Relaxed structures: Ba2CaF6

In Ba2CaF6, a fraction x of the Ba atoms was replaced by Sr. Every composition used one cell of 9 atoms with 2 of these sites, and the atoms and the lattice relaxed.

Ba2CaF6 (Immm), relaxed in optB88-vdW (CP2K):
{"group": "Immm", "cell": {"a": 4.273, "b": 6.049, "c": 12.612}, "sites": [["Ba", "4i", 0, 0, 0.3365], ["Ca", "2a", 0, 0, 0], ["F", "4h", 0, 0.2787, 0.5], ["F", "8l", 0, 0.2356, 0.1528]]}

BaSrCaF6 (Imm2), relaxed in PBEsol (our DFT code):
{"group": "Imm2", "cell": {"a": 4.096, "b": 5.816, "c": 12.162}, "sites": [["Ba", "2a", 0, 0, 0.3349], ["Ca", "2a", 0, 0, 0.0018], ["F", "4d", 0, 0.2276, 0.8394], ["F", "4d", 0, 0.2517, 0.1552], ["F", "4d", 0, 0.2706, 0.5055], ["Sr", "2a", 0, 0, 0.6632]]}

BaSrCaF6 (Imm2), relaxed in r2SCAN+D3(BJ)-ATM (our DFT code):
{"group": "Imm2", "cell": {"a": 4.106, "b": 5.845, "c": 12.197}, "sites": [["Ba", "2a", 0, 0, 0.3349], ["Ca", "2a", 0, 0, 0.0018], ["F", "4d", 0, 0.2262, 0.8396], ["F", "4d", 0, 0.2519, 0.1548], ["F", "4d", 0, 0.2719, 0.5057], ["Sr", "2a", 0, 0, 0.6632]]}

BaSrCaF6 (Imm2), relaxed in optB88-vdW (CP2K):
{"group": "Imm2", "cell": {"a": 4.162, "b": 5.913, "c": 12.34}, "sites": [["Ba", "2a", 0, 0, 0.3347], ["Ca", "2a", 0, 0, 0.0018], ["F", "4d", 0, 0.2264, 0.8393], ["F", "4d", 0, 0.2531, 0.1549], ["F", "4d", 0, 0.2716, 0.5059], ["Sr", "2a", 0, 0, 0.6633]]}

Sr2CaF6 (Immm), relaxed in r2SCAN (our DFT code):
{"group": "Immm", "cell": {"a": 4.017, "b": 5.687, "c": 12.008}, "sites": [["Ca", "2a", 0, 0, 0], ["F", "4h", 0, 0.2637, 0.5], ["F", "8l", 0, 0.243, 0.1611], ["Sr", "4i", 0, 0, 0.335]]}

Sr2CaF6 (Immm), relaxed in r2SCAN+D3(BJ)-ATM (our DFT code):
{"group": "Immm", "cell": {"a": 4.006, "b": 5.672, "c": 11.977}, "sites": [["Ca", "2a", 0, 0, 0], ["F", "4h", 0, 0.2638, 0.5], ["F", "8l", 0, 0.2429, 0.1611], ["Sr", "4i", 0, 0, 0.335]]}

Sr2CaF6 (Immm), relaxed in optB88-vdW (CP2K):
{"group": "Immm", "cell": {"a": 4.052, "b": 5.735, "c": 12.113}, "sites": [["Ca", "2a", 0, 0, 0], ["F", "4h", 0, 0.2631, 0.5], ["F", "8l", 0, 0.2434, 0.1615], ["Sr", "4i", 0, 0, 0.3349]]}
